RuCuAl (P-3m1)

This crystal was derived from PtCuAl (P-3m1) by replacing Pt by Ru.

Method
Structure relaxed by r2SCAN in our DFT code. Relaxed separately: the hybrid HSE06 (our DFT code).

Computing times, on virtual CPUs of a shared AMD EPYC server
Method | k-points | One run
r2SCAN (our DFT code) | 10×10×7 | 34 s on 1 CPU
r2SCAN+SOC (our DFT code) | 10×10×7 | 73 s on 1 CPU
r2SCAN-L (VASP) | 10×10×7 | not given
HSE12 (our DFT code) | 8×8×6 | 33 s on 4 CPUs
HSE06 (our DFT code) | 8×8×6 | 30 s on 4 CPUs
One run is the wall time to compute the 6-atom cell from scratch, at fixed geometry with those k-points, plus any analysis of its bands, orbitals and charges, which differs between methods.

The plasma energy is the unscreened one, from the bands' slopes on the Fermi surface, which was sampled on a fine grid of its own, and not on the k-mesh. It is not the plasmon's energy, which is shifted by transitions between bands. Among metals that have been measured, Drude fits to optical data mostly come within 10% of such values for simple and noble metals. They are up to about 40% lower for transition metals and their compounds, and lower still for strongly correlated ones. The mean over directions is a root mean square. The product ρλ of resistivity and mean free path follows from the Fermi surface alone, which was sampled on a fine grid of its own, and not on the k-mesh. It assumes one mean free path λ for all electrons, and gives neither ρ nor λ by itself. The smaller it is, the less resistivity a thin film's or wire's surfaces add. As a guide to real films it is rough: among metals that have been measured, fits to resistivity against thickness match it for some, and are larger for most, at times tenfold. The mean over directions is a harmonic one. HSE06 tends to make a metal's bands too wide and its moments too large, so a GGA is often nearer to measurement.

Properties
Property | Method and value
Formation energy (eV/atom) | r2SCAN gives −0.315, HSE06 gives −0.362
Volume per atom (Å³) | r2SCAN gives 12.83, HSE06 gives 12.87
Drude plasma energy (mean over directions), in eV | r2SCAN gives 4.70
Resistivity times mean free path, ρλ (mean over directions), in 10⁻¹⁶ Ω m² | r2SCAN gives 10.34

It has no band gap in r2SCAN, and the states at the Fermi level are mainly Ru d. It has none in HSE12 or HSE06 either.

Stability
At 0 K, PBEsol in our DFT code finds no imaginary vibration in a supercell of 192 atoms.

Structure
The crystal is trigonal (P-3m1). Its primitive cell in fractional coordinates:
a, b, c = 4.205, 4.205, 5.026 Å; α, β, γ = 90°, 90°, 120°
Al 0.3333 0.6667 0.6761
Al 0.6667 0.3333 0.3239
Cu 0 0 0
Cu 0 0 0.5
Ru 0.3333 0.6667 0.1743
Ru 0.6667 0.3333 0.8257